Relaxed structures: In2GaP2As

In In2GaP2As, one As atom in 4 was replaced by Ge or Se. All runs used one cell of 24 atoms, in which the atoms and the lattice relaxed.

Ge substituting for As in In2GaP2As (P3m1), 1 in 4, spin-polarized, relaxed in PBE (VASP):
{"group": "P3m1", "cell": {"a": 8.319, "c": 10.246}, "sites": [["As", "3d", 0.0012, 0.5006, 0.4046], ["Ga", "1c", "2/3", "1/3", 0.328], ["Ga", "3d", 0.1646, 0.3292, 0.3253], ["Ge", "1a", 0, 0, 0.4066], ["In", "1a", 0, 0, 0.6632], ["In", "1b", "1/3", "2/3", 0.0016], ["In", "3d", 0.3341, 0.1671, 0.0063], ["In", "3d", 0.501, 0.0019, 0.6665], ["P", "1b", "1/3", "2/3", 0.7511], ["P", "1c", "2/3", "1/3", 0.0955], ["P", "3d", 0.1676, 0.3353, 0.0927], ["P", "3d", 0.3327, 0.1664, 0.7559]]}

Se substituting for As in In2GaP2As (P3m1), 1 in 4, relaxed in PBE (VASP):
{"group": "P3m1", "cell": {"a": 8.391, "c": 10.231}, "sites": [["As", "3d", 0.5013, 0.0026, 0.4051], ["Ga", "1c", "2/3", "1/3", 0.3238], ["Ga", "3d", 0.1733, 0.3466, 0.3244], ["In", "1a", 0, 0, 0.6759], ["In", "1b", "1/3", "2/3", 0.0072], ["In", "3d", 0.0018, 0.5009, 0.667], ["In", "3d", 0.3338, 0.1669, 0.0061], ["P", "1b", "1/3", "2/3", 0.7546], ["P", "1c", "2/3", "1/3", 0.091], ["P", "3d", 0.1662, 0.3325, 0.0921], ["P", "3d", 0.3352, 0.1676, 0.753], ["Se", "1a", 0, 0, 0.4045]]}
